Relaxed structures: Hf3TaNb2C6

Biaxial strain was applied to Hf3TaNb2C6 in the (11-20) plane. Positive strain is tensile. The atoms and the rest of the lattice relaxed, so that the only stress is the imposed one.

Hf3TaNb2C6 (P-3m1), -2.4% biaxial strain in the (11-20) plane, relaxed in PBE (GPAW):
{"group": "C2/m", "cell": {"a": 5.444, "b": 3.263, "c": 15.459, "beta": 90.0}, "sites": [["C", "4i", 0.0004, 0, 0.7471], ["C", "4i", 0.1663, 0.5, 0.5861], ["C", "4i", 0.1667, 0.5, 0.0801], ["Hf", "2c", 0, 0, 0.5], ["Hf", "4i", 0.1665, 0.5, 0.8328], ["Nb", "4i", 0.1665, 0.5, 0.3332], ["Ta", "2a", 0, 0, 0]]}

Hf3TaNb2C6 (P-3m1), -1.2% biaxial strain in the (11-20) plane, relaxed in PBE (GPAW):
{"group": "C2/m", "cell": {"a": 5.511, "b": 3.241, "c": 15.649, "beta": 90.0}, "sites": [["C", "4i", 0.0002, 0, 0.7472], ["C", "4i", 0.1665, 0.5, 0.5861], ["C", "4i", 0.1667, 0.5, 0.08], ["Hf", "2c", 0, 0, 0.5], ["Hf", "4i", 0.1666, 0.5, 0.8328], ["Nb", "4i", 0.1666, 0.5, 0.3332], ["Ta", "2a", 0, 0, 0]]}

Hf3TaNb2C6 (P-3m1), +1.2% biaxial strain in the (11-20) plane, relaxed in PBE (GPAW):
{"group": "C2/m", "cell": {"a": 5.645, "b": 3.201, "c": 16.029, "beta": 90.0}, "sites": [["C", "4i", 0.0002, 0, 0.2528], ["C", "4i", 0.1666, 0.5, 0.0797], ["C", "4i", 0.1669, 0.5, 0.5861], ["Hf", "2c", 0, 0, 0.5], ["Hf", "4i", 0.1668, 0.5, 0.8328], ["Nb", "4i", 0.1669, 0.5, 0.3331], ["Ta", "2a", 0, 0, 0]]}

Hf3TaNb2C6 (P-3m1), +2.4% biaxial strain in the (11-20) plane, relaxed in PBE (GPAW):
{"group": "C2/m", "cell": {"a": 5.712, "b": 3.183, "c": 16.219, "beta": 90.0}, "sites": [["C", "4i", 0.0003, 0, 0.2527], ["C", "4i", 0.1665, 0.5, 0.0796], ["C", "4i", 0.1671, 0.5, 0.5861], ["Hf", "2c", 0, 0, 0.5], ["Hf", "4i", 0.167, 0.5, 0.8328], ["Nb", "4i", 0.167, 0.5, 0.333], ["Ta", "2a", 0, 0, 0]]}

Hf3TaNb2C6 (P-3m1), +2.4% biaxial strain in the (11-20) plane, other dimensions held, relaxed in PBE (GPAW):
{"group": "C2/m", "cell": {"a": 5.712, "b": 3.22, "c": 16.219, "beta": 90.0}, "sites": [["C", "4i", 0.0002, 0, 0.2527], ["C", "4i", 0.1665, 0.5, 0.0796], ["C", "4i", 0.167, 0.5, 0.5861], ["Hf", "2c", 0, 0, 0.5], ["Hf", "4i", 0.1669, 0.5, 0.8328], ["Nb", "4i", 0.167, 0.5, 0.333], ["Ta", "2a", 0, 0, 0]]}
